Relaxed structures: Cd2ZnSTe2

In Cd2ZnSTe2, one Zn atom in 4 was replaced by V, Ga or In. All runs used one cell of 24 atoms, in which the atoms and the lattice relaxed.

Cd2ZnSTe2 (P3m1), relaxed in PBEsol (GPAW):
{"group": "P3m1", "cell": {"a": 4.322, "c": 10.611}, "sites": [["Cd", "1a", 0, 0, 0.9868], ["Cd", "1c", "2/3", "1/3", 0.684], ["S", "1c", "2/3", "1/3", 0.9204], ["Te", "1a", 0, 0, 0.2511], ["Te", "1b", "1/3", "2/3", 0.577], ["Zn", "1b", "1/3", "2/3", 0.3307]]}

V substituting for Zn in Cd2ZnSTe2 (P3m1), 1 in 4, spin-polarized, relaxed in PBEsol (GPAW):
{"group": "P3m1", "cell": {"a": 8.675, "c": 10.601}, "sites": [["Cd", "1b", "1/3", "2/3", 0.3162], ["Cd", "1c", "2/3", "1/3", 0.0151], ["Cd", "3d", 0.167, 0.3341, 0.0144], ["Cd", "3d", 0.3314, 0.1657, 0.3154], ["S", "1b", "1/3", "2/3", 0.0792], ["S", "3d", 0.3325, 0.1663, 0.0789], ["Te", "1a", 0, 0, 0.4288], ["Te", "1c", "2/3", "1/3", 0.7492], ["Te", "3d", 0.1687, 0.3373, 0.7477], ["Te", "3d", 0.5003, 0.0006, 0.4211], ["V", "1a", 0, 0, 0.6772], ["Zn", "3d", 0.5011, 0.0022, 0.6673]]}

Ga substituting for Zn in Cd2ZnSTe2 (P3m1), 1 in 4, relaxed in PBEsol (GPAW):
{"group": "P3m1", "cell": {"a": 8.694, "c": 10.662}, "sites": [["Cd", "1b", "1/3", "2/3", 0.314], ["Cd", "1c", "2/3", "1/3", 0.0157], ["Cd", "3d", 0.1666, 0.3331, 0.0199], ["Cd", "3d", 0.3377, 0.1688, 0.314], ["Ga", "1a", 0, 0, 0.6687], ["S", "1b", "1/3", "2/3", 0.0793], ["S", "3d", 0.3338, 0.1669, 0.0788], ["Te", "1a", 0, 0, 0.4166], ["Te", "1c", "2/3", "1/3", 0.7492], ["Te", "3d", 0.0011, 0.5006, 0.4218], ["Te", "3d", 0.1702, 0.3403, 0.751], ["Zn", "3d", 0.5017, 0.0034, 0.6666]]}

In substituting for Zn in Cd2ZnSTe2 (P3m1), 1 in 4, relaxed in PBEsol (GPAW):
{"group": "P3m1", "cell": {"a": 8.738, "c": 10.709}, "sites": [["Cd", "1b", "1/3", "2/3", 0.3172], ["Cd", "1c", "2/3", "1/3", 0.015], ["Cd", "3d", 0.1672, 0.3344, 0.0238], ["Cd", "3d", 0.3421, 0.1711, 0.3113], ["In", "1a", 0, 0, 0.6672], ["S", "1b", "1/3", "2/3", 0.0836], ["S", "3d", 0.3348, 0.1674, 0.0772], ["Te", "1a", 0, 0, 0.4033], ["Te", "1c", "2/3", "1/3", 0.7488], ["Te", "3d", 0.0003, 0.5001, 0.4218], ["Te", "3d", 0.1764, 0.3528, 0.7551], ["Zn", "3d", 0.5024, 0.0049, 0.6658]]}
